Crystal record: CaNi2V2O8 (R-3)

The starting structure is that of BaNi2V2O8 (R-3), with Ba replaced by Ca.

Method
VASP relaxed the atoms and the lattice in PBE+U, with PBE PAW potentials (O, Ca_pv, V_pv, Ni_pv), a 520 eV cutoff, Gaussian smearing of 0.05 eV, U = 3.25 eV on V d, U = 6.2 eV on Ni d and 5×5×5 k-points along the computed cell's own vectors. r2SCAN was run once at that geometry, with no U, from the same starting spins. The spins are collinear and spin–orbit coupling is left out, so no moment has an orbital part. An atom's moment is the part within a sphere round it, so the atoms' moments needn't add up to the cell's. In a test, such moments on V to Ni lay typically 0.2 to 0.4 μB from measured ordered moments. In a test, a search of spin orders like the one below ended with antiparallel spins for three in four known antiferromagnets, and with parallel ones for seven in eight ferromagnets.

Computing times, on virtual CPUs of a shared Intel Xeon server
Method | k-points | Work | Runs | Total CPU time
PBE+U (VASP) | 5×5×5 | 1 cell of 13 atoms, relaxed | 14 | 6.1 h
r2SCAN (VASP) | 5×5×5 | 1 cell of 13 atoms, fixed geometry | 1 | 17 min
A total includes any relaxation, mostly from another method's geometry, and further runs for band edges, spin states, other properties or references, whose cells and meshes can differ.

A machine-learned potential finds that the relaxed structure, once disturbed, distorts and gains about 11 meV per atom or more. The PBE+U formation energy is against the pure elements, each relaxed by the same method but with no U on V or Ni. It includes the fitted corrections of Wang et al. (2021) that the Materials Project uses: −0.687 eV for each O, −1.700 eV for each V and −2.541 eV for each Ni. In a test on known compounds, such values lay typically 0.05 eV per atom from measured enthalpies, and over 0.18 in one case of ten. It doesn't show whether the crystal is stable against other compounds.

Structure
The crystal is trigonal (R-3). Its 13-atom cell in fractional coordinates:
a, b, c = 5.057, 5.057, 7.563 Å; α, β, γ = 109.53°, 109.53°, 60°
O 0.3379 0.3379 0.0137
O 0.6621 0.6621 0.9863
O 0.4206 0.788 0.327
O 0.788 0.1183 0.327
O 0.1183 0.4206 0.327
O 0.5794 0.212 0.673
O 0.212 0.8817 0.673
O 0.8817 0.5794 0.673
Ca 0 0 0
V 0.4181 0.4181 0.2543
V 0.5819 0.5819 0.7457
Ni 0.828 0.828 0.4841
Ni 0.172 0.172 0.5159

Spin moments in μB, in the same order of atoms:
PBE+U: 0.00 0.00 0.00 0.00 0.00 0.00 0.00 0.00 0.00 −0.01 0.01 1.77 −1.77
r2SCAN: 0.00 0.00 0.00 0.00 0.00 0.00 0.00 0.00 0.00 −0.01 0.01 1.64 −1.64

Results
Property | Method and value
Net spin moment of the 13-atom cell | PBE+U gives 0.00 μB, r2SCAN gives 0.00 μB
Formation energy | PBE+U gives −2.190 eV/atom
Volume | PBE+U gives 11.89 Å³ per atom

In PBE+U the state given has antiparallel spins that cancel, and a gap at the computed k-points. Its spins started with sizes of 1 μB on Ni. The crystal was first relaxed from a start with parallel spins, and two other patterns of signs were then tried at that geometry. The lower lay 14 meV per atom of Ni below the first state, so it was relaxed in its turn and is the one given. The first had parallel spins, with a net moment of 4.00 μB for this cell. An order that wasn't tried may lie lower. The relaxation kept the symmetry of the atoms and their starting spins. Any distortions of under 0.02 Å were then averaged out.